Relaxed structures: In4Se3S

In a sheet of In4Se3S, every In atom was replaced by Al or Ga. Each began in the structure of In4Se3S, and the atoms and the in-plane lattice relaxed within its symmetry.

A sheet of In4Se3S, relaxed in PBE (GPAW):
8
Lattice="6.9738 0 0 0 4.0288 0 0 0 18.3999" pbc="T T F"
Se 3.493 2.014 6.474
S 0.006 0 6.661
In 2.312 0 7.775
In 5.836 2.014 7.775
In 2.331 0 10.591
In 5.821 2.014 10.592
Se 0.008 0 11.895
Se 3.495 2.014 11.89
